Relaxed structures: C2H8MgN2O4S2

Hydrostatic pressure was applied to C2H8MgN2O4S2. The atoms and the lattice relaxed at each pressure.

C2H8MgN2O4S2 (P21/c), relaxed in HSE06+D3 (VASP):
{"group": "P2_1/c", "cell": {"a": 7.827, "b": 9.011, "c": 7.287, "beta": 113.97}, "sites": [["C", "4e", 0.2748, 0.7136, 0.1416], ["H", "4e", 0.1229, 0.1966, 0.3195], ["H", "4e", 0.2091, 0.0404, 0.3937], ["H", "4e", 0.2433, 0.0577, 0.8347], ["H", "4e", 0.3204, 0.1228, 0.0481], ["Mg", "2a", 0, 0, 0], ["N", "4e", 0.1802, 0.6812, 0.605], ["O", "4e", 0.1125, 0.0921, 0.2823], ["O", "4e", 0.2047, 0.1144, 0.9265], ["S", "4e", 0.4057, 0.566, 0.1878]]}

C2H8MgN2O4S2 (P21/c), relaxed in rVV10 (our DFT code):
{"group": "P2_1/c", "cell": {"a": 7.719, "b": 9.136, "c": 7.115, "beta": 112.65}, "sites": [["C", "4e", 0.2819, 0.7187, 0.1434], ["H", "4e", 0.1233, 0.1962, 0.3242], ["H", "4e", 0.2077, 0.0398, 0.3979], ["H", "4e", 0.246, 0.0601, 0.8263], ["H", "4e", 0.3233, 0.1252, 0.0445], ["Mg", "2a", 0, 0, 0], ["N", "4e", 0.1868, 0.6761, 0.6087], ["O", "4e", 0.1051, 0.0911, 0.2891], ["O", "4e", 0.2056, 0.1179, 0.9208], ["S", "4e", 0.4147, 0.5713, 0.1853]]}

C2H8MgN2O4S2 (P21/c), relaxed in r2SCAN+D3(BJ) (our DFT code):
{"group": "P2_1/c", "cell": {"a": 7.7, "b": 9.063, "c": 7.077, "beta": 112.44}, "sites": [["C", "4e", 0.2817, 0.7189, 0.1432], ["H", "4e", 0.1187, 0.194, 0.3235], ["H", "4e", 0.2071, 0.0396, 0.3956], ["H", "4e", 0.2431, 0.0598, 0.8276], ["H", "4e", 0.3201, 0.1258, 0.043], ["Mg", "2a", 0, 0, 0], ["N", "4e", 0.1857, 0.6767, 0.607], ["O", "4e", 0.1043, 0.0895, 0.2884], ["O", "4e", 0.2035, 0.1177, 0.9214], ["S", "4e", 0.4152, 0.5727, 0.1875]]}

C2H8MgN2O4S2 (P21/c), at 2 GPa, relaxed in HSE06+D3 (VASP):
{"group": "P2_1/c", "cell": {"a": 7.434, "b": 9.029, "c": 6.625, "beta": 110.26}, "sites": [["C", "4e", 0.2914, 0.7244, 0.1443], ["H", "4e", 0.1179, 0.1929, 0.3331], ["H", "4e", 0.2007, 0.0354, 0.4095], ["H", "4e", 0.2462, 0.0665, 0.8129], ["H", "4e", 0.3229, 0.133, 0.0399], ["Mg", "2a", 0, 0, 0], ["N", "4e", 0.1943, 0.6708, 0.6076], ["O", "4e", 0.0949, 0.0872, 0.3035], ["O", "4e", 0.205, 0.1257, 0.9133], ["S", "4e", 0.4261, 0.5781, 0.1861]]}

C2H8MgN2O4S2 (P21/c), at 2 GPa, relaxed in rVV10 (our DFT code):
{"group": "P2_1/c", "cell": {"a": 7.347, "b": 9.178, "c": 6.513, "beta": 109.26}, "sites": [["C", "4e", 0.2959, 0.7289, 0.1473], ["H", "4e", 0.1174, 0.1928, 0.3357], ["H", "4e", 0.1977, 0.0358, 0.4139], ["H", "4e", 0.2485, 0.0673, 0.8053], ["H", "4e", 0.3258, 0.1339, 0.0364], ["Mg", "2a", 0, 0, 0], ["N", "4e", 0.1999, 0.6657, 0.613], ["O", "4e", 0.0881, 0.0877, 0.3099], ["O", "4e", 0.2056, 0.1274, 0.9078], ["S", "4e", 0.4306, 0.5821, 0.1838]]}

C2H8MgN2O4S2 (P21/c), at 2 GPa, relaxed in r2SCAN+D3(BJ) (our DFT code):
{"group": "P2_1/c", "cell": {"a": 7.316, "b": 9.116, "c": 6.449, "beta": 109.04}, "sites": [["C", "4e", 0.2971, 0.73, 0.1476], ["H", "4e", 0.1146, 0.1912, 0.3356], ["H", "4e", 0.1991, 0.0359, 0.4117], ["H", "4e", 0.2442, 0.0672, 0.8032], ["H", "4e", 0.3228, 0.1346, 0.0323], ["Mg", "2a", 0, 0, 0], ["N", "4e", 0.1999, 0.6655, 0.6117], ["O", "4e", 0.0885, 0.0864, 0.3104], ["O", "4e", 0.2029, 0.1274, 0.906], ["S", "4e", 0.4327, 0.5845, 0.1873]]}

C2H8MgN2O4S2 (P21/c), at 4 GPa, relaxed in HSE06+D3 (VASP):
{"group": "P2_1/c", "cell": {"a": 7.156, "b": 9.047, "c": 6.291, "beta": 108.24}, "sites": [["C", "4e", 0.3005, 0.7301, 0.1482], ["H", "4e", 0.1143, 0.1916, 0.3395], ["H", "4e", 0.1929, 0.0331, 0.4188], ["H", "4e", 0.2482, 0.0715, 0.7996], ["H", "4e", 0.3251, 0.1384, 0.0347], ["Mg", "2a", 0, 0, 0], ["N", "4e", 0.2048, 0.6634, 0.6127], ["O", "4e", 0.0837, 0.0862, 0.3154], ["O", "4e", 0.205, 0.1321, 0.9046], ["S", "4e", 0.4347, 0.5827, 0.1865]]}

C2H8MgN2O4S2 (P21/c), at 4 GPa, relaxed in rVV10 (our DFT code):
{"group": "P2_1/c", "cell": {"a": 7.072, "b": 9.199, "c": 6.217, "beta": 107.29}, "sites": [["C", "4e", 0.3044, 0.7343, 0.1508], ["H", "4e", 0.1157, 0.1917, 0.3401], ["H", "4e", 0.1912, 0.0336, 0.4211], ["H", "4e", 0.2509, 0.0712, 0.7918], ["H", "4e", 0.3281, 0.1388, 0.0298], ["Mg", "2a", 0, 0, 0], ["N", "4e", 0.2099, 0.6586, 0.6169], ["O", "4e", 0.079, 0.0873, 0.3202], ["O", "4e", 0.2056, 0.133, 0.8982], ["S", "4e", 0.439, 0.5867, 0.1844]]}

C2H8MgN2O4S2 (P21/c), at 4 GPa, relaxed in r2SCAN+D3(BJ) (our DFT code):
{"group": "P2_1/c", "cell": {"a": 7.041, "b": 9.124, "c": 6.167, "beta": 107.16}, "sites": [["C", "4e", 0.3058, 0.7353, 0.1518], ["H", "4e", 0.1143, 0.1906, 0.3403], ["H", "4e", 0.1906, 0.0333, 0.4193], ["H", "4e", 0.2478, 0.0707, 0.7912], ["H", "4e", 0.3255, 0.1389, 0.027], ["Mg", "2a", 0, 0, 0], ["N", "4e", 0.2103, 0.6583, 0.6171], ["O", "4e", 0.0789, 0.0867, 0.32], ["O", "4e", 0.2036, 0.1326, 0.897], ["S", "4e", 0.4407, 0.5884, 0.1872]]}

C2H8MgN2O4S2 (P21/c), at 8 GPa, relaxed in HSE06+D3 (VASP):
{"group": "P2_1/c", "cell": {"a": 6.739, "b": 9.057, "c": 5.928, "beta": 105.28}, "sites": [["C", "4e", 0.3125, 0.7374, 0.1555], ["H", "4e", 0.1127, 0.1915, 0.3437], ["H", "4e", 0.1793, 0.03, 0.4267], ["H", "4e", 0.2578, 0.0758, 0.7851], ["H", "4e", 0.3294, 0.1446, 0.0286], ["Mg", "2a", 0, 0, 0], ["N", "4e", 0.2194, 0.6532, 0.6234], ["O", "4e", 0.0696, 0.0878, 0.3262], ["O", "4e", 0.2074, 0.1389, 0.8928], ["S", "4e", 0.4462, 0.5882, 0.1854]]}

C2H8MgN2O4S2 (P21/c), at 8 GPa, relaxed in rVV10 (our DFT code):
{"group": "P2_1/c", "cell": {"a": 6.672, "b": 9.187, "c": 5.898, "beta": 104.25}, "sites": [["C", "4e", 0.3153, 0.7408, 0.158], ["H", "4e", 0.1132, 0.1916, 0.343], ["H", "4e", 0.1756, 0.0305, 0.4272], ["H", "4e", 0.2619, 0.0757, 0.7786], ["H", "4e", 0.3326, 0.1454, 0.0237], ["Mg", "2a", 0, 0, 0], ["N", "4e", 0.2234, 0.6494, 0.6267], ["O", "4e", 0.0638, 0.0891, 0.3296], ["O", "4e", 0.2086, 0.1395, 0.887], ["S", "4e", 0.4499, 0.5915, 0.1846]]}

C2H8MgN2O4S2 (P21/c), at 8 GPa, relaxed in r2SCAN+D3(BJ) (our DFT code):
{"group": "P2_1/c", "cell": {"a": 6.636, "b": 9.11, "c": 5.836, "beta": 103.54}, "sites": [["C", "4e", 0.3173, 0.7424, 0.16], ["H", "4e", 0.1116, 0.1915, 0.3425], ["H", "4e", 0.1725, 0.0305, 0.4241], ["H", "4e", 0.2618, 0.0746, 0.7779], ["H", "4e", 0.3307, 0.1455, 0.0206], ["Mg", "2a", 0, 0, 0], ["N", "4e", 0.2226, 0.649, 0.6291], ["O", "4e", 0.0623, 0.0896, 0.3291], ["O", "4e", 0.2083, 0.1386, 0.8855], ["S", "4e", 0.453, 0.594, 0.1873]]}
